Crystal record: ScSnN (P-6m2)

This crystal was modelled from ScZrN (P-6m2) by replacing Zr by Sn.

r2SCAN: meta-GGA DFT (our DFT code), gave the structure
HSE06: hybrid DFT (our DFT code), relaxed for itself
PBEsol: plane-wave DFT (our DFT code), relaxed for itself
PET-OMat-S: machine-learned potential, relaxed for itself

Computing times, on virtual CPUs of a shared AMD EPYC server
Method | k-points | One run
r2SCAN (our DFT code) | 16×16×4 | 49 s on 1 CPU
PBEsol (our DFT code) | 16×16×4 | 30 s on 1 CPU
TPSS (VASP) | 16×16×4 | not given
r2SCAN-L (VASP) | 16×16×4 | not given
HSE06 (our DFT code) | 13×13×3 | 39 s on 6 CPUs
HSE12s (our DFT code) | 13×13×3 | 46 s on 6 CPUs
PET-OMat-S | n/a | under 1 s on 1 CPU
One run is the wall time to compute the 6-atom cell from scratch, at fixed geometry with those k-points, plus any analysis of its bands, orbitals and charges, which differs between methods.

A machine-learned potential finds that this structure, once disturbed, distorts and gains at least 46 meV per atom. HSE06 tends to make a metal's bands too wide and its moments too large, so a GGA is often nearer to measurement. The density of states is a broadened average over interpolated bands, and can be 20% or more from the value at the Fermi level itself.

Hexagonal, P-6m2 (No. 187), with a = 3.345 Å, c = 10.803 Å
N 2i (2/3, 1/3, 0.1864)
Sc 2g (0, 0, 0.2612)
Sn 1c (1/3, 2/3, 0), 1d (1/3, 2/3, 1/2)

Property | r2SCAN | HSE06 | PBEsol | PET-OMat-S
Formation energy (eV/atom) | −0.823 | −0.757 | −0.848 | −0.809
Volume per atom (Å³) | 17.45 | 17.43 | 16.93 | 17.96
Density of states at E_F (states/eV per atom) | 0.26 | 0.20 | 0.26 | n/a
Highest phonon at Γ (cm⁻¹) | 470 | 482 | 470 | 467

It has no band gap in r2SCAN, and the states at the Fermi level are mainly Sn p and N p. It has none in HSE06 or HSE12s either.

At 0 K, r2SCAN finds it unstable, with imaginary vibration at the zone centre (down to 60i cm⁻¹).